Relaxed structures: RuIrCuAl

In RuIrCuAl, every Al atom was replaced by Ag or Pt. Each began in the structure of RuIrCuAl, and the atoms and the lattice relaxed within its symmetry.

RuIrCuAl (P4mm), relaxed in PBE (VASP):
{"group": "P4mm", "cell": {"a": 2.889, "c": 6.443}, "sites": [["Al", "1a", 0, 0, 0.5087], ["Cu", "1b", 0.5, 0.5, 0.7342], ["Ir", "1a", 0, 0, 0.9923], ["Ru", "1b", 0.5, 0.5, 0.2647]]}

RuIrCuAg (P4mm), relaxed in PBE (VASP):
{"group": "P4mm", "cell": {"a": 2.76, "c": 7.645}, "sites": [["Ag", "1a", 0, 0, 0.5095], ["Cu", "1b", 0.5, 0.5, 0.7615], ["Ir", "1a", 0, 0, 0.0011], ["Ru", "1b", 0.5, 0.5, 0.2279]]}

RuIrCuAg (P4mm), relaxed in r2SCAN (our DFT code):
{"group": "P4mm", "cell": {"a": 2.739, "c": 7.551}, "sites": [["Ag", "1a", 0, 0, 0.5113], ["Cu", "1b", 0.5, 0.5, 0.7612], ["Ir", "1a", 0, 0, 0.9998], ["Ru", "1b", 0.5, 0.5, 0.2278]]}

RuIrCuPt (P4mm), relaxed in r2SCAN (our DFT code):
{"group": "P4mm", "cell": {"a": 2.718, "c": 7.411}, "sites": [["Cu", "1b", 0.5, 0.5, 0.7536], ["Ir", "1a", 0, 0, 0.0016], ["Pt", "1a", 0, 0, 0.505], ["Ru", "1b", 0.5, 0.5, 0.2398]]}
